Relaxed structures: Pb

In pure Pb, a fraction x of the Pb atoms was replaced by Al. Every composition used one cell of 4 atoms, and the atoms and the lattice relaxed.

AlPb3 (Pm-3m), relaxed in r2SCAN+rVV10 (VASP):
{"group": "Pm-3m", "cell": {"a": 4.83}, "sites": [["Al", "1a", 0, 0, 0], ["Pb", "3c", 0, 0.5, 0.5]]}

AlPb (P4/mmm), relaxed in r2SCAN+rVV10 (VASP):
{"group": "P4/mmm", "cell": {"a": 3.386, "c": 4.263}, "sites": [["Al", "1a", 0, 0, 0], ["Pb", "1d", 0.5, 0.5, 0.5]]}

Al3Pb (Pm-3m), unstable to distortion according to a learned potential, relaxed in r2SCAN+rVV10 (VASP):
{"group": "Pm-3m", "cell": {"a": 4.339}, "sites": [["Al", "3d", 0, 0, 0.5], ["Pb", "1b", 0.5, 0.5, 0.5]]}
